Computed properties of Zr2TiAu (P4/mmm)

Zr2TiAu was built from Zr2TiCu (P4/mmm) by replacing Cu by Au.

The geometry is from r2SCAN (500 eV cutoff) under symmetry constraints. Values from the hybrid HSE06 follow a separate relaxation.

Computing times, on virtual CPUs of a shared Intel Xeon server
Method | k-points | One run
r2SCAN | 12×12×5 | 67 s on 1 CPU
r2SCAN+rVV10 | 12×12×5 | 44 s on 1 CPU
HSE06 | 10×10×4 | 79 s on 4 CPUs
PBEsol+DMFT (w2dynamics) | 16×16×6 | not given
One run is the wall time to compute the 4-atom cell from scratch, at fixed geometry with those k-points, plus any analysis of its bands, orbitals and charges, which differs between methods. DMFT's k-points and times are for primitive cells, which can have fewer atoms, and one run covers its bands and all the iterations of its loop.

The plasma energy is the unscreened one, from the bands' slopes on the Fermi surface, which was sampled on a fine grid of its own, and not on the k-mesh. It is not the plasmon's energy, which is shifted by transitions between bands. Among metals that have been measured, Drude fits to optical data mostly come within 10% of such values for simple and noble metals. They are up to about 40% lower for transition metals and their compounds, and lower still for strongly correlated ones. The mean over directions is a root mean square. Spin-orbit coupling can matter with Au: in tests on metals with 5d elements, it lowered the plasma energy by 5% typically and 17% at most. The resistivity is only the part that phonons cause in a perfect, ordered crystal, by the Boltzmann equation with harmonic phonons and no thermal expansion. In tests, half of 74 compounds measured 1.1 to 2 times r2SCAN's value, or 1.2 to 2.1 times PBEsol's, in part from their defects. A quarter measured more, carbides often several times as much, and a few about a third less than was computed. Spin-orbit coupling is left out, and can matter with Au: in tests with Ta, W, Re, Ir and Pt, leaving it out put the resistivity 4 to 36% low. With a mean free path under about 3 nm a real metal's resistivity begins to saturate. That is left out, and may be why PBEsol puts titanium's and vanadium's about 25% high. Vanadium's is 60% high in r2SCAN, which makes its coupling too strong. The mean over directions is the inverse of the mean conductivity, and is near a polycrystal's value. HSE06 tends to make a metal's bands too wide and its moments too large, so a GGA is often nearer to measurement.

The crystal is tetragonal (P4/mmm). Its primitive cell in POSCAR format:
Zr2TiAu
1.0
3.1507 0 0
0 3.1507 0
0 0 8.0737
Ti Au Zr
1 1 2
Direct
0.5 0.5 0
0.5 0.5 0.5
0 0 0.2523
0 0 0.7477

At 0 K, r2SCAN finds no imaginary vibration in a supercell of 128 atoms.

Method | Formation energy (eV/atom) | Volume per atom (Å³) | Resistivity from phonons at 300 K (mean over directions), in μΩ cm | Drude plasma energy (mean over directions), in eV
r2SCAN | −0.308 | 20.04 | 63.8 | 3.20
HSE06 | −0.276 | 20.01 | n/a | n/a

It has no band gap in r2SCAN. It has none in HSE06 either. Dynamical mean-field theory (PBEsol+DMFT in w2dynamics; U = 3.7 eV and J = 0.57 eV on Ti d) describes the paramagnet at 600 K. Such results depend on U and J. The paramagnet is a Fermi liquid. It has a mass enhancement of 1.0 and no large unscreened d moment.